Relaxed structures: SnGe3

Superlattices of SnGe3 and SnSi3 were built with (100) interfaces. Each has n planes of Ge and then n of Si, and n was varied. Indices refer to the conventional cell of the ordered crystal (Pmn21). On the hexagonal axes of the simpler crystal in which Ge and Sn aren't told apart, (100) is of the type {11-20}. Each stands free: its atoms and lattice relaxed, so the two kinds of layer share one in-plane lattice. The two pure crystals are given unstrained, in the same structure.

Sn2Si3Ge3 (Pm), 1 + 1 superlattice, relaxed in PBE (VASP):
{"group": "Pm", "cell": {"a": 6.822, "b": 4.124, "c": 7.163, "beta": 90.1}, "sites": [["Ge", "1a", 0.1837, 0, 0.3192], ["Ge", "1a", 0.7121, 0, 0.6723], ["Ge", "1a", 0.8185, 0, 0.3424], ["Si", "1b", 0.1758, 0.5, 0.8481], ["Si", "1b", 0.2899, 0.5, 0.1597], ["Si", "1b", 0.8271, 0.5, 0.8255], ["Sn", "1a", 0.3178, 0, 0.6727], ["Sn", "1b", 0.6752, 0.5, 0.1602]]}
